IrRuNi6Ge2Si6 (R3)

IrRuNi6Ge2Si6 was built from RuCo3GeSi3 (R3; itself made from CoSi by substitution) by replacing Co by Ni, then replacing 50% of the Ru by Ir in an ordered pattern.

Structure relaxed by r2SCAN in the program VASP. Relaxed separately: PBEsol (VASP) and the machine-learned potential SevenNet-l3i5.

Computing times, on virtual CPUs of a shared Intel Xeon server
Method | k-points | One run
r2SCAN (VASP) | 6×6×6 | not given
r2SCAN (GPAW) | 6×6×6 | 21 min on 8 CPUs
PBEsol (VASP) | 6×6×6 | not given
r2SCAN+rVV10 (VASP) | 6×6×6 | not given
SevenNet-l3i5 | n/a | 1.3 s on 1 CPU
One run is the wall time to compute the 16-atom cell from scratch, at fixed geometry with those k-points, plus any analysis of its bands, orbitals and charges, which differs between methods.

The properties listed below are for a state with no moment on Ni. The density of states is a broadened average over interpolated bands, and can be 20% or more from the value at the Fermi level itself. The k-mesh alone can make changes of about 3% in the density of states, so its trend here is hardly resolved.

The crystal is trigonal (R3). Its primitive cell in POSCAR format:
IrRuNi6Ge2Si6
1.0
-3.2099 -5.5596 0
-3.2099 5.5596 0
0 -3.7064 -5.3681
Si Ni Ge Ir Ru
6 6 2 1 1
Direct
0.9312 0.5746 0.4112
0.4365 0.08 0.9156
0.4254 0.7679 0.4112
0.92 0.2721 0.9156
0.2321 0.0688 0.4112
0.7279 0.5635 0.9156
0.566 0.9228 0.0807
0.065 0.4229 0.5792
0.0772 0.7239 0.0807
0.5771 0.2213 0.5792
0.2761 0.434 0.0807
0.7787 0.935 0.5792
0.4197 0.5803 0.7409
0.9192 0.0808 0.2425
0.0748 0.9252 0.7755
0.573 0.427 0.2809

At 0 K, SevenNet-l3i5 finds no imaginary vibration at the zone centre.

Property | r2SCAN | PBEsol | SevenNet-l3i5
Formation energy (eV/atom) | −0.388 | −0.502 | −0.444
Volume per atom (Å³) | 11.97 | 11.94 | 12.49
Bulk modulus (GPa) | n/a | n/a | 154
Density of states within 0.4 eV of E_F (states/eV per atom) | 0.31 | 0.34 | n/a

It has no band gap in r2SCAN.